Relaxed structures: Sn4Ge2HfSiO16

One point defect at a time was put into Sn4Ge2HfSiO16: Sn vacancy (site 1 of 2); Sn vacancy (site 2 of 2); Si-on-Sn antisite (site 2 of 2). The perfect cell has 24 atoms. Its lattice was held, and the atoms relaxed.

Sn4Ge2HfSiO16 (Fmmm), relaxed in PBE (VASP):
{"group": "Fmmm", "cell": {"a": 6.214, "b": 13.088, "c": 13.347}, "sites": [["Ge", "8d", 0.25, 0, 0.25], ["Hf", "4a", 0, 0, 0], ["O", "8i", 0, 0, 0.1586], ["O", "8i", 0, 0, 0.3486], ["O", "16k", 0.25, 0.1465, 0.25], ["O", "16m", 0, 0.2352, 0.0976], ["O", "16o", 0.2173, 0.0904, 0.5], ["Si", "4b", 0, 0, 0.5], ["Sn", "8c", 0, 0.25, 0.25], ["Sn", "8e", 0.25, 0.25, 0]]}

A neutral Sn vacancy (site 1 of 2) in Sn4Ge2HfSiO16 (Fmmm), 24-atom cell, spin-polarized, relaxed in PBE (VASP):
{"group": "C2/m", "cell": {"a": 13.088, "b": 6.214, "c": 9.347, "beta": 134.44}, "sites": [["Ge", "4e", 0.25, 0.25, 0], ["Hf", "2d", 0, 0.5, 0.5], ["O", "4i", 0.1347, 0.5, 0.2998], ["O", "4i", 0.1463, 0, 0.7944], ["O", "4i", 0.1582, 0.5, 0.8173], ["O", "4i", 0.1924, 0, 0.3173], ["O", "8j", 0.0853, 0.2129, 0.4922], ["O", "8j", 0.1141, 0.2578, 0.0067], ["Si", "2c", 0, 0, 0.5], ["Sn", "2b", 0, 0.5, 0], ["Sn", "4f", 0.25, 0.25, 0.5]]}

A neutral Sn vacancy (site 2 of 2) in Sn4Ge2HfSiO16 (Fmmm), 24-atom cell, spin-polarized, relaxed in PBE (VASP):
{"group": "C2/m", "cell": {"a": 6.214, "b": 13.347, "c": 7.244, "beta": 115.4}, "sites": [["Ge", "4e", 0.25, 0.25, 0], ["Hf", "2a", 0, 0, 0], ["O", "4g", 0, 0.1595, 0], ["O", "4g", 0, 0.3507, 0], ["O", "4i", 0.1274, 0.5, 0.8301], ["O", "4i", 0.1943, 0, 0.8213], ["O", "8j", 0.1054, 0.25, 0.7124], ["O", "8j", 0.2256, 0.0995, 0.4631], ["Si", "2b", 0, 0.5, 0], ["Sn", "2c", 0, 0, 0.5], ["Sn", "4f", 0.25, 0.25, 0.5]]}

A neutral Si-on-Sn antisite (site 2 of 2) in Sn4Ge2HfSiO16 (Fmmm), 24-atom cell, relaxed in PBE (VASP):
{"group": "C2/m", "cell": {"a": 6.214, "b": 13.347, "c": 7.244, "beta": 115.4}, "sites": [["Ge", "4e", 0.25, 0.25, 0], ["Hf", "2a", 0, 0, 0], ["O", "4g", 0, 0.1596, 0], ["O", "4g", 0, 0.3492, 0], ["O", "4i", 0.1243, 0.5, 0.8064], ["O", "4i", 0.1898, 0, 0.8199], ["O", "8j", 0.1027, 0.24, 0.7054], ["O", "8j", 0.2281, 0.4095, 0.5199], ["Si", "2b", 0, 0.5, 0], ["Si", "2d", 0, 0.5, 0.5], ["Sn", "2c", 0, 0, 0.5], ["Sn", "4f", 0.25, 0.25, 0.5]]}
